Relaxed structures: Yb3Cu4Si4

In Yb3Cu4Si4, one Si atom in 12 (6-fold site) was replaced by Al, As or Bi. All runs used one cell of 33 atoms, in which the atoms and the lattice relaxed.

Yb3Cu4Si4 (C2/m), relaxed in r2SCAN (our DFT code):
{"group": "C2/m", "cell": {"a": 7.72, "b": 13.484, "c": 4.117, "beta": 122.22}, "sites": [["Cu", "8j", 0.1898, 0.1696, 0.6903], ["Si", "4g", 0, 0.2178, 0], ["Si", "4i", 0.1819, 0.5, 0.182], ["Yb", "2a", 0, 0, 0], ["Yb", "4h", 0, 0.371, 0.5]]}

Yb3Cu4Si4 (C2/m), relaxed in PBEsol (our DFT code):
{"group": "C2/m", "cell": {"a": 7.659, "b": 13.348, "c": 4.083, "beta": 122.21}, "sites": [["Cu", "8j", 0.1902, 0.17, 0.6907], ["Si", "4g", 0, 0.2182, 0], ["Si", "4i", 0.1839, 0.5, 0.1841], ["Yb", "2a", 0, 0, 0], ["Yb", "4h", 0, 0.3719, 0.5]]}

Yb3Cu4Si4 (C2/m), relaxed in N12 (VASP):
{"group": "C2/m", "cell": {"a": 7.623, "b": 13.361, "c": 4.084, "beta": 122.35}, "sites": [["Cu", "8j", 0.1935, 0.1699, 0.6926], ["Si", "4g", 0, 0.2171, 0], ["Si", "4i", 0.179, 0.5, 0.1789], ["Yb", "2a", 0, 0, 0], ["Yb", "4h", 0, 0.3703, 0.5]]}

Al substituting for Si (6-fold site) in Yb3Cu4Si4 (C2/m), 1 in 12, relaxed in r2SCAN (our DFT code):
33
Lattice="-4.1373 -6.5442 0 2.0687 3.2721 6.7463 -8.2762 6.5452 0" pbc="T T T"
Si -2.059 -2.076 0.001
Yb -8.284 -0.002 0.012
Si -10.338 2.083 0.008
Si -6.216 2.077 0.001
Si -6.214 4.463 0.008
Yb -8.268 6.548 0.012
Yb -4.123 -3.245 1.736
Yb -4.153 3.246 1.736
Yb -8.276 3.273 1.745
Cu -6.263 -1.251 2.287
Cu -2.015 -1.239 2.282
Cu -10.356 1.249 2.299
Cu -6.26 1.239 2.282
Cu -2.013 1.252 2.287
Cu -6.196 5.297 2.299
Si -8.294 0.015 2.947
Al -4.138 0 2.923
Si -8.258 6.53 2.947
Si -2.069 -3.248 3.81
Si -6.207 3.248 3.81
Si -2.069 3.272 3.764
Cu 0.016 2.002 4.43
Cu -4.155 4.543 4.43
Cu -4.141 -2.083 4.505
Cu -8.288 2.039 4.467
Cu -4.134 2.084 4.505
Cu -8.264 4.507 4.467
Yb -6.236 0.01 5.021
Yb -2.039 -0.01 5.021
Yb -6.207 6.545 5.017
Si -4.134 -1.186 6.738
Si -4.142 1.186 6.738
Yb -2.069 3.272 6.661

Al substituting for Si (6-fold site) in Yb3Cu4Si4 (C2/m), 1 in 12, relaxed in PBEsol (our DFT code):
33
Lattice="-4.1026 -6.4946 0 2.0513 3.2473 6.6798 -8.2075 6.496 0" pbc="T T T"
Yb -8.215 -0.002 0.013
Si -10.253 2.055 0.008
Si -6.162 4.442 0.008
Yb -8.2 6.499 0.013
Yb -4.087 -3.219 1.708
Yb -8.207 3.249 1.716
Yb -4.119 3.22 1.708
Cu -6.217 -1.244 2.269
Cu -1.995 -1.233 2.263
Cu -10.271 1.244 2.282
Cu -6.212 1.234 2.263
Cu -1.989 1.245 2.269
Cu -6.143 5.253 2.282
Si -8.226 0.02 2.925
Al -4.103 0 2.893
Si -8.188 6.477 2.925
Si -2.052 3.248 3.721
Si -2.051 -3.223 3.767
Si -6.155 3.224 3.767
Cu -8.22 2.021 4.42
Cu 0.015 1.983 4.38
Cu -8.194 4.476 4.42
Cu -4.119 4.513 4.38
Cu -4.108 -2.065 4.456
Cu -4.099 2.066 4.456
Yb -6.181 0.011 4.982
Yb -2.026 -0.01 4.982
Yb -6.156 6.496 4.98
Yb -2.052 3.248 6.591
Si -4.099 -1.188 6.676
Si -4.108 1.189 6.676
Si 0.009 1.199 6.678
Si -4.113 5.296 6.678

Al substituting for Si (6-fold site) in Yb3Cu4Si4 (C2/m), 1 in 12, relaxed in N12 (VASP):
33
Lattice="-4.0998 -6.4579 0 2.0499 3.2289 6.7097 -8.1947 6.4548 0" pbc="T T T"
Si -2.04 -2.067 0.001
Yb -12.281 0.003 0.016
Yb -8.21 -0.008 0.016
Si -10.231 2.075 0.01
Si -6.157 2.065 0.001
Si -6.16 4.378 0.01
Yb -4.083 -3.224 1.736
Yb -4.114 3.222 1.736
Yb -8.195 3.226 1.758
Cu -6.23 -1.257 2.265
Cu -1.974 -1.259 2.272
Cu -10.254 1.258 2.293
Cu -6.223 1.257 2.272
Cu -1.966 1.255 2.265
Cu -6.137 5.195 2.293
Si -8.219 0.024 2.927
Al -4.098 -0.001 2.867
Si -8.172 6.429 2.927
Si -2.048 3.228 3.738
Si -2.055 -3.201 3.807
Si -6.141 3.199 3.807
Cu 0.016 1.942 4.405
Cu -8.214 1.985 4.448
Cu -8.177 4.467 4.448
Cu -4.112 4.514 4.405
Cu -4.109 -2.052 4.493
Cu -4.087 2.05 4.493
Yb -6.177 0.014 4.983
Yb -2.02 -0.016 4.983
Yb -6.146 6.455 4.981
Yb -2.048 3.228 6.584
Si -4.1 -1.151 6.702
Si -4.096 1.149 6.702

As substituting for Si (6-fold site) in Yb3Cu4Si4 (C2/m), 1 in 12, relaxed in r2SCAN (our DFT code):
33
Lattice="-4.1203 -6.5529 0 2.0601 3.2765 6.7632 -8.2414 6.5535 0" pbc="T T T"
Si -6.168 -4.462 0.026
Si -6.193 -2.091 0.026
Yb -4.121 0 0.022
Si -10.313 2.1 -0.001
Si -6.169 4.454 -0.001
Yb -8.241 3.277 1.74
Yb -4.109 -3.22 1.76
Yb -4.132 3.221 1.76
Cu -1.966 -1.248 2.237
Cu -6.275 1.248 2.237
Cu -6.303 -1.274 2.288
Cu -10.321 1.25 2.29
Cu -1.938 1.275 2.288
Cu -6.162 5.304 2.29
Si -8.265 0.035 2.944
As -4.121 0 2.913
Si -8.217 6.519 2.944
Si -2.056 -3.262 3.818
Si -6.185 3.262 3.818
Si -2.06 3.277 3.836
Cu -0.003 1.975 4.408
Cu -4.118 4.578 4.408
Cu -8.246 2.039 4.483
Cu -8.236 4.515 4.483
Cu -4.127 -2.146 4.613
Cu -4.114 2.146 4.613
Yb -6.149 0.01 4.994
Yb -2.092 -0.01 4.994
Yb -6.181 6.553 5.015
Si -0.002 1.194 6.727
Si -4.118 5.36 6.727
Yb -10.282 3.274 6.755
Yb -6.201 3.28 6.755

As substituting for Si (6-fold site) in Yb3Cu4Si4 (C2/m), 1 in 12, relaxed in PBEsol (our DFT code):
33
Lattice="-4.0862 -6.4969 0 2.0431 3.2484 6.6923 -8.1729 6.4973 0" pbc="T T T"
Si -6.119 -4.438 0.025
Si -6.14 -2.058 0.025
Yb -4.086 0 0.02
Si -10.226 2.067 0.001
Si -6.12 4.43 0.001
Yb -4.077 -3.199 1.727
Yb -8.173 3.249 1.71
Yb -4.096 3.199 1.727
Cu -1.963 -1.24 2.224
Cu -6.21 1.24 2.224
Cu -6.238 -1.262 2.274
Cu -10.236 1.244 2.275
Cu -1.935 1.263 2.274
Cu -6.11 5.254 2.275
Si -8.196 0.036 2.919
As -4.086 0 2.897
Si -8.15 6.461 2.919
Si -2.04 -3.233 3.771
Si -6.133 3.234 3.771
Si -2.043 3.249 3.789
Cu -8.178 2.018 4.431
Cu -0.002 1.965 4.362
Cu -8.167 4.48 4.431
Cu -4.085 4.532 4.362
Cu -4.093 -2.101 4.532
Cu -4.079 2.101 4.532
Yb -6.104 0.01 4.958
Yb -2.069 -0.01 4.958
Yb -6.13 6.497 4.977
Si -0.003 1.198 6.658
Yb -10.2 3.247 6.684
Yb -6.146 3.251 6.684
Si -4.084 5.299 6.658

As substituting for Si (6-fold site) in Yb3Cu4Si4 (C2/m), 1 in 12, relaxed in N12 (VASP):
33
Lattice="-4.0796 -6.444 0 2.0398 3.222 6.7054 -8.1577 6.443 0" pbc="T T T"
Si -6.108 -4.372 0.022
Si -6.129 -2.072 0.022
Yb -4.079 0 0.031
Yb -8.158 3.221 1.734
Yb -4.077 -3.178 1.759
Yb -4.081 3.177 1.759
Cu -1.971 -1.256 2.242
Cu -6.187 1.255 2.242
Cu -6.199 -1.266 2.272
Cu -10.211 1.254 2.271
Cu -1.96 1.265 2.272
Cu -6.105 5.189 2.271
Si -8.176 0.017 2.903
As -4.079 0 2.902
Si -8.14 6.426 2.903
Si -10.192 3.226 3.794
Si -6.124 3.216 3.794
Si -2.039 3.222 3.825
Cu -8.155 1.973 4.433
Cu -0.001 1.951 4.402
Cu -8.161 4.469 4.433
Cu -4.077 4.492 4.402
Cu -4.085 -2.026 4.51
Cu -4.074 2.025 4.51
Yb -6.091 0.001 4.939
Yb -2.067 -0.001 4.939
Yb -6.118 6.443 4.957
Si -0.007 1.159 6.681
Yb -10.185 3.218 6.693
Yb -6.131 3.225 6.693
Si -8.173 5.303 6.702
Si -4.071 5.284 6.681
Si -4.063 7.584 6.702

Bi substituting for Si (6-fold site) in Yb3Cu4Si4 (C2/m), 1 in 12, relaxed in r2SCAN (our DFT code):
33
Lattice="-4.1671 -6.5749 0 2.0835 3.2875 6.8153 -8.3364 6.5763 0" pbc="T T T"
Si -6.229 -4.475 0.039
Si -6.274 -2.099 0.039
Si -10.408 2.114 0.012
Si -6.264 4.463 0.012
Yb -4.126 -3.194 1.767
Yb -4.209 3.195 1.767
Yb -8.336 3.289 1.756
Cu -1.859 -1.262 2.225
Cu -6.476 1.263 2.225
Cu -6.517 -1.312 2.296
Cu -10.445 1.265 2.321
Cu -1.819 1.313 2.296
Cu -6.227 5.312 2.321
Bi -4.168 0 2.91
Si -8.398 0.048 2.979
Si -8.274 6.53 2.979
Si -2.069 -3.249 3.849
Si -6.267 3.25 3.849
Si -2.084 3.288 3.821
Cu 0.015 1.966 4.404
Cu -4.184 4.609 4.404
Cu -8.356 2.051 4.527
Cu -8.316 4.527 4.527
Cu -4.161 -2.204 4.719
Cu -4.175 2.205 4.719
Yb -6.288 0.014 5.093
Yb -2.048 -0.014 5.093
Yb -6.252 6.576 5.059
Yb -2.084 3.288 6.689
Si 0.027 1.212 6.772
Yb -10.371 3.298 6.811
Yb -6.301 3.279 6.811
Si -4.195 5.363 6.772

Bi substituting for Si (6-fold site) in Yb3Cu4Si4 (C2/m), 1 in 12, relaxed in PBEsol (our DFT code):
33
Lattice="-4.1326 -6.5184 0 2.0663 3.2592 6.7455 -8.2687 6.5206 0" pbc="T T T"
Si -6.177 -4.449 0.042
Si -6.223 -2.068 0.042
Si -10.323 2.087 0.015
Si -6.213 4.435 0.015
Yb -4.093 -3.162 1.736
Yb -4.175 3.164 1.736
Yb -8.268 3.261 1.729
Cu -1.85 -1.252 2.205
Cu -6.418 1.253 2.205
Cu -6.464 -1.298 2.281
Cu -10.366 1.261 2.304
Cu -1.803 1.299 2.281
Cu -6.17 5.261 2.304
Bi -4.134 0.001 2.883
Si -8.334 0.058 2.957
Si -8.203 6.464 2.957
Si -2.054 -3.216 3.804
Si -6.214 3.218 3.804
Si -2.067 3.26 3.773
Cu 0.018 1.949 4.353
Cu -4.153 4.571 4.353
Cu -8.289 2.032 4.482
Cu -8.247 4.49 4.482
Cu -4.129 -2.174 4.656
Cu -4.138 2.176 4.656
Yb -6.202 6.52 5.021
Yb -6.235 0.013 5.052
Yb -2.032 -0.012 5.052
Yb -2.067 3.26 6.615
Si 0.028 1.22 6.698
Yb -6.251 3.25 6.742
Yb -10.285 3.272 6.742
Si -4.163 5.3 6.698

Bi substituting for Si (6-fold site) in Yb3Cu4Si4 (C2/m), 1 in 12, relaxed in N12 (VASP):
33
Lattice="-4.1232 -6.4776 0 2.0616 3.2388 6.7559 -8.2457 6.4771 0" pbc="T T T"
Si -6.162 -4.39 0.037
Si -6.207 -2.088 0.037
Yb -12.309 0.012 0
Yb -8.306 -0.013 0
Si -10.295 2.11 0.011
Si -6.197 4.367 0.011
Yb -4.086 -3.151 1.762
Yb -8.246 3.238 1.756
Yb -4.16 3.15 1.762
Cu -1.84 -1.281 2.22
Cu -6.406 1.28 2.22
Cu -6.44 -1.308 2.267
Cu -10.332 1.279 2.302
Cu -1.806 1.308 2.267
Cu -6.16 5.197 2.302
Si -8.311 0.042 2.944
Bi -4.123 0 2.879
Si -8.181 6.434 2.944
Si -2.051 -3.205 3.83
Si -6.195 3.204 3.83
Si -2.061 3.239 3.782
Cu 0.017 1.926 4.386
Cu -4.14 4.552 4.386
Cu -8.257 1.991 4.484
Cu -8.235 4.486 4.484
Cu -4.12 -2.137 4.661
Cu -4.125 2.137 4.661
Yb -6.211 0.006 5.027
Yb -2.035 -0.006 5.027
Yb -6.184 6.477 5.004
Yb -2.061 3.239 6.621
Si 0.031 1.185 6.718
Si -4.153 5.292 6.718
